Crystal record: Y2HfTi3Ir4 (C222)

Y2HfTi3Ir4 was built from YTi2Ir2 (I4/mmm) by replacing 25% of the Ti by Hf in an ordered pattern.

How was it computed?
Structure relaxed by r2SCAN in a DFT program. Relaxed separately: PBEsol and the machine-learned potential PET-OMat-S.

Computing times, on virtual CPUs of a shared AMD EPYC server
Method | k-points | One run
r2SCAN | 5×6×6 | 68 s on 1 CPU
PBEsol | 5×6×6 | 62 s on 1 CPU
PET-OMat-S | n/a | under 1 s on 1 CPU
One run is the wall time to compute the 10-atom cell from scratch, at fixed geometry with those k-points, plus any analysis of its bands, orbitals and charges, which differs between methods.

The density of states is a broadened average over interpolated bands, and can be 20% or more from the value at the Fermi level itself.

Where are the atoms?
Orthorhombic, C222 (No. 21), with a = 6.056 Å, b = 10.787 Å, c = 6.066 Å
Hf 2d (0, 0, 1/2)
Ti 2b (0, 1/2, 0), 2c (0, 1/2, 1/2), 2a (0, 0, 0)
Y 4k (1/4, 3/4, 0.244)
Ir 8l (0.256, 0.1316, 0.244)

What does the calculation predict?
Property | r2SCAN | PBEsol | PET-OMat-S
Formation energy (eV/atom) | −0.897 | −0.761 | −0.826
Volume per atom (Å³) | 19.82 | 19.38 | 20.01
Bulk modulus (GPa) | n/a | 155 | 141
Density of states within 0.4 eV of E_F (states/eV per atom) | 0.83 | 0.85 | n/a
Shear modulus (GPa) | n/a | 36 | 35
Debye temperature from elasticity (K) | n/a | 228 | 227

It has no band gap in r2SCAN, and the states at the Fermi level are mainly Ti d and Y d.

What is known of its stability?
At 0 K, r2SCAN finds no imaginary vibration at the zone centre. Its r2SCAN energy of mixing from YTi2Ir2 and YHf2Ir2 in the I4/mmm structure is +12 meV/atom.